Relaxed structures: ZrMo2O8

A uniaxial stress strained ZrMo2O8 along [100]. Positive strain is tensile. The atoms and the rest of the lattice relaxed, so that the only stress is the imposed one.

ZrMo2O8 (C2/c), relaxed in PBE (VASP):
{"group": "C2/c", "cell": {"a": 11.498, "b": 8.088, "c": 7.573, "beta": 122.44}, "sites": [["Mo", "8f", 0.2142, 0.2788, 0.7589], ["O", "8f", 0.0938, 0.115, 0.5789], ["O", "8f", 0.1256, 0.4582, 0.6697], ["O", "8f", 0.149, 0.1972, 0.2862], ["O", "8f", 0.1547, 0.1614, 0.9381], ["Zr", "4e", 0, 0.0201, 0.25]]}

ZrMo2O8 (C2/c), -2% uniaxial strain along [100], relaxed in PBE (VASP):
{"group": "C2/c", "cell": {"a": 11.268, "b": 8.221, "c": 7.571, "beta": 121.92}, "sites": [["Mo", "8f", 0.2123, 0.2771, 0.7591], ["O", "8f", 0.0951, 0.1127, 0.5816], ["O", "8f", 0.1194, 0.4513, 0.6698], ["O", "8f", 0.1477, 0.1978, 0.2852], ["O", "8f", 0.1566, 0.1579, 0.94], ["Zr", "4e", 0, 0.0196, 0.25]]}

ZrMo2O8 (C2/c), -1% uniaxial strain along [100], relaxed in PBE (VASP):
{"group": "C2/c", "cell": {"a": 11.383, "b": 8.153, "c": 7.572, "beta": 122.17}, "sites": [["Mo", "8f", 0.2132, 0.278, 0.759], ["O", "8f", 0.0944, 0.1138, 0.5803], ["O", "8f", 0.1226, 0.4549, 0.6698], ["O", "8f", 0.1483, 0.1976, 0.2857], ["O", "8f", 0.1556, 0.1596, 0.9391], ["Zr", "4e", 0, 0.0199, 0.25]]}

ZrMo2O8 (C2/c), +1% uniaxial strain along [100], relaxed in PBE (VASP):
{"group": "C2/c", "cell": {"a": 11.613, "b": 8.032, "c": 7.577, "beta": 122.75}, "sites": [["Mo", "8f", 0.2151, 0.2795, 0.7588], ["O", "8f", 0.0933, 0.116, 0.5776], ["O", "8f", 0.1281, 0.461, 0.6695], ["O", "8f", 0.1497, 0.1966, 0.2865], ["O", "8f", 0.154, 0.163, 0.9372], ["Zr", "4e", 0, 0.0202, 0.25]]}

ZrMo2O8 (C2/c), +2% uniaxial strain along [100], relaxed in PBE (VASP):
{"group": "C2/c", "cell": {"a": 11.728, "b": 7.98, "c": 7.583, "beta": 123.08}, "sites": [["Mo", "8f", 0.216, 0.2801, 0.7587], ["O", "8f", 0.0929, 0.1171, 0.5762], ["O", "8f", 0.1305, 0.4636, 0.6692], ["O", "8f", 0.1503, 0.1959, 0.2868], ["O", "8f", 0.1533, 0.1646, 0.9362], ["Zr", "4e", 0, 0.0204, 0.25]]}

ZrMo2O8 (C2/c), +2% uniaxial strain along [100], other dimensions held, relaxed in PBE (VASP):
{"group": "C2/c", "cell": {"a": 11.728, "b": 8.088, "c": 7.617, "beta": 122.95}, "sites": [["Mo", "8f", 0.2149, 0.2792, 0.7591], ["O", "8f", 0.0938, 0.1171, 0.5761], ["O", "8f", 0.1279, 0.4591, 0.6714], ["O", "8f", 0.1507, 0.1933, 0.2848], ["O", "8f", 0.1543, 0.1626, 0.9362], ["Zr", "4e", 0, 0.0203, 0.25]]}
